Relaxed structures: Si2CGe

Hydrostatic pressure was applied to Si2CGe. The atoms and the lattice relaxed at each pressure.

Si2CGe (Pm), relaxed in PW91 (SIESTA):
{"group": "Pm", "cell": {"a": 5.857, "b": 3.515, "c": 6.221, "beta": 90.24}, "sites": [["C", "1b", 0.0533, 0.5, 0.1447], ["C", "1b", 0.5735, 0.5, 0.8565], ["Ge", "1a", 0.465, 0, 0.7079], ["Ge", "1b", 0.4071, 0.5, 0.1413], ["Si", "1a", 0.0554, 0, 0.6628], ["Si", "1a", 0.5718, 0, 0.3373], ["Si", "1a", 0.9683, 0, 0.2864], ["Si", "1b", 0.9057, 0.5, 0.8631]]}

Si2CGe (Pm), at 1.5 GPa, relaxed in PBEsol (VASP):
{"group": "Pm", "cell": {"a": 5.75, "b": 3.445, "c": 6.109, "beta": 90.23}, "sites": [["C", "1b", 0.0548, 0.5, 0.1422], ["C", "1b", 0.5715, 0.5, 0.8592], ["Ge", "1a", 0.4652, 0, 0.7118], ["Ge", "1b", 0.4058, 0.5, 0.1432], ["Si", "1a", 0.0561, 0, 0.6586], ["Si", "1a", 0.5726, 0, 0.3412], ["Si", "1a", 0.9702, 0, 0.2817], ["Si", "1b", 0.9038, 0.5, 0.8621]]}

Si2CGe (Pm), at 1.5 GPa, relaxed in PW91 (SIESTA):
{"group": "Pm", "cell": {"a": 5.833, "b": 3.496, "c": 6.197, "beta": 90.24}, "sites": [["C", "1b", 0.0533, 0.5, 0.1445], ["C", "1b", 0.5733, 0.5, 0.8568], ["Ge", "1a", 0.4648, 0, 0.7085], ["Ge", "1b", 0.4069, 0.5, 0.1415], ["Si", "1a", 0.0554, 0, 0.6618], ["Si", "1a", 0.5721, 0, 0.3382], ["Si", "1a", 0.9685, 0, 0.2859], ["Si", "1b", 0.9056, 0.5, 0.8628]]}

Si2CGe (Pm), at 3 GPa, relaxed in PBEsol (VASP):
{"group": "Pm", "cell": {"a": 5.729, "b": 3.43, "c": 6.089, "beta": 90.23}, "sites": [["C", "1b", 0.0548, 0.5, 0.1418], ["C", "1b", 0.5713, 0.5, 0.8597], ["Ge", "1a", 0.4649, 0, 0.7125], ["Ge", "1b", 0.4056, 0.5, 0.1437], ["Si", "1a", 0.0562, 0, 0.6575], ["Si", "1a", 0.5731, 0, 0.3423], ["Si", "1a", 0.9704, 0, 0.2809], ["Si", "1b", 0.9036, 0.5, 0.8616]]}

Si2CGe (Pm), at 3 GPa, relaxed in PW91 (SIESTA):
{"group": "Pm", "cell": {"a": 5.81, "b": 3.48, "c": 6.175, "beta": 90.24}, "sites": [["C", "1b", 0.0533, 0.5, 0.1442], ["C", "1b", 0.5731, 0.5, 0.8572], ["Ge", "1a", 0.4647, 0, 0.709], ["Ge", "1b", 0.4067, 0.5, 0.142], ["Si", "1a", 0.0555, 0, 0.6609], ["Si", "1a", 0.5725, 0, 0.339], ["Si", "1a", 0.9688, 0, 0.2852], ["Si", "1b", 0.9054, 0.5, 0.8625]]}

Si2CGe (Pm), at 4.5 GPa, relaxed in PBEsol (VASP):
{"group": "Pm", "cell": {"a": 5.71, "b": 3.415, "c": 6.069, "beta": 90.23}, "sites": [["C", "1b", 0.0549, 0.5, 0.1412], ["C", "1b", 0.5711, 0.5, 0.8603], ["Ge", "1a", 0.4647, 0, 0.7132], ["Ge", "1b", 0.4056, 0.5, 0.1444], ["Si", "1a", 0.0561, 0, 0.6564], ["Si", "1a", 0.5735, 0, 0.3434], ["Si", "1a", 0.9706, 0, 0.28], ["Si", "1b", 0.9035, 0.5, 0.8612]]}

Si2CGe (Pm), at 4.5 GPa, relaxed in PW91 (SIESTA):
{"group": "Pm", "cell": {"a": 5.789, "b": 3.464, "c": 6.153, "beta": 90.25}, "sites": [["C", "1b", 0.0534, 0.5, 0.1439], ["C", "1b", 0.5729, 0.5, 0.8576], ["Ge", "1a", 0.4645, 0, 0.7093], ["Ge", "1b", 0.4064, 0.5, 0.1426], ["Si", "1a", 0.0556, 0, 0.66], ["Si", "1a", 0.573, 0, 0.3398], ["Si", "1a", 0.969, 0, 0.2846], ["Si", "1b", 0.9052, 0.5, 0.8622]]}
